NbSbP2O10 (P4mm)

This crystal was derived from NbPO5 (P4/n) by replacing 50% of the Nb by Sb in an ordered pattern.

How was it computed?
Structure relaxed by r2SCAN in our DFT code. Also run on that structure: the hybrid HSE06 (VASP). Relaxed separately: PBEsol (our DFT code).

Computing times, on virtual CPUs of a shared Intel Xeon server
Method | k-points | One run
r2SCAN (our DFT code) | 4×4×7 | 2.3 min on 1 CPU
PBEsol (our DFT code) | 4×4×7 | 2.2 min on 1 CPU
r2SCAN+D3(BJ)-ATM (our DFT code) | 4×4×7 | 4.2 min on 1 CPU
HSE06 (VASP) | 3×3×4 | not given
DD-r2SCANH (VASP) | 3×3×4 | not given
One run is the wall time to compute the 14-atom cell from scratch, at fixed geometry with those k-points, plus any analysis of its bands, orbitals and charges, which differs between methods. One run of DD-r2SCANH (VASP) leaves out the run for its permittivity.

Spin-orbit coupling is left out of the properties listed below, though the crystal holds Sb. The formation energy's elemental references include orthorhombic P.

What does the calculation predict?
Property | r2SCAN | HSE06 | PBEsol
Band gap (eV) | 2.21 | 3.20 | 1.37
Formation energy (eV/atom) | −2.280 | n/a | −2.143
Volume per atom (Å³) | 11.66 | n/a | 11.72
Mean static permittivity | 11.2 | n/a | 12.2
Bulk modulus (GPa) | n/a | n/a | 151
Harmonic-mean electron mass (m_e) | 0.374 | n/a | 0.347

In r2SCAN the valence edge is mainly O p; the conduction edge is mainly Sb s and O s. The hybrid DD-r2SCANH in the program VASP disagrees on the band gap, giving 4.56 eV.

What is known of its stability?
At 0 K, r2SCAN finds it unstable, with imaginary vibration at the zone centre (down to 86i cm⁻¹).

Where are the atoms?
The crystal is tetragonal (P4mm). Its primitive cell in POSCAR format:
NbSbP2O10
1.0
0 0 6.4411
-6.4411 0 0
0 -3.9348 0
O P Sb Nb
10 2 1 1
Direct
0.5 0 0.7099
0 0.5 0.277
0.3055 0.5 0.7836
0.1927 0 0.2335
0 0.8055 0.7836
0.5 0.6927 0.2335
0.6945 0.5 0.7836
0.8073 0 0.2335
0 0.1945 0.7836
0.5 0.3073 0.2335
0.5 0.5 0.0032
0 0 0.0032
0.5 0 0.2099
0 0.5 0.7284